Ca3Fe2O5I2 (I4/mmm)

This crystal was modelled from Ca3Fe2O5Cl2 (I4/mmm) by replacing Cl by I.

How was it computed?
r2SCAN: meta-GGA DFT (VASP), gave the structure
PBEsol: plane-wave DFT (VASP), relaxed for itself
MACE-MPA-0: machine-learned potential, relaxed for itself

Computing times, on virtual CPUs of a shared AMD EPYC server
Method | k-points | One run
r2SCAN (VASP) | 8×8×8 | not given
PBEsol (VASP) | 8×8×8 | not given
mBEEF (VASP) | 8×8×8 | not given
SCAN (VASP) | 8×8×8 | not given
HSE06 (VASP) | 4×4×4 | not given
MACE-MPA-0 | n/a | under 1 s on 1 CPU
PBEsol+DMFT (w2dynamics) | 10×10×10 | 14 min on 8 CPUs
One run is the wall time to compute the 12-atom cell from scratch, at fixed geometry with those k-points, plus any analysis of its bands, orbitals and charges, which differs between methods. DMFT's k-points and times are for primitive cells, which can have fewer atoms, and one run covers its bands and all the iterations of its loop.

A machine-learned potential finds that this structure, once disturbed, distorts and gains at least 12 meV per atom. r2SCAN tends to overstate a metal's moments. r2SCAN often misses the gap of magnetic compounds like this one. The formation energy's elemental references include the I2 molecule. The spins were started parallel, and another order may lie lower.

Where are the atoms?
Tetragonal, I4/mmm (No. 139), with a = 3.908 Å, c = 27.837 Å
O 2b (0, 0, 1/2), 8g (0, 1/2, 0.0757)
I 4e (0, 0, 0.3127)
Ca 2a (0, 0, 0), 4e (0, 0, 0.1260)
Fe 4e (0, 0, 0.4318)

What is known of its stability?
At 0 K, MACE-MPA-0 finds it unstable, with imaginary vibration at the zone centre (down to 111i cm⁻¹).

What does the calculation predict?
Property | Method and value
Formation energy (eV/atom) | r2SCAN gives −2.250
Spin moment per atom (μB) | r2SCAN gives 0.79, PBEsol gives 0.54
Volume per atom (Å³) | r2SCAN gives 17.72, MACE-MPA-0 gives 19.96
Bulk modulus (GPa) | MACE-MPA-0 gives 49

It has no band gap in r2SCAN, and the states at the Fermi level are mainly Fe d. r2SCAN-L in the program VASP has no result, as it failed a test of convergence. Dynamical mean-field theory (PBEsol+DMFT in w2dynamics; U = 7.2 eV and J = 0.82 eV on Fe d; a static U of 3 eV on I p and 8 eV on O p) describes the paramagnet at 600 K. Such results depend on U and J, and a gap is typically 0.6 eV off. The paramagnet is an insulator, whose states are 40% Fe d just below the gap and 92% just above. It has a gap of about 2.6 eV and unscreened d moments of up to 4.6 μB.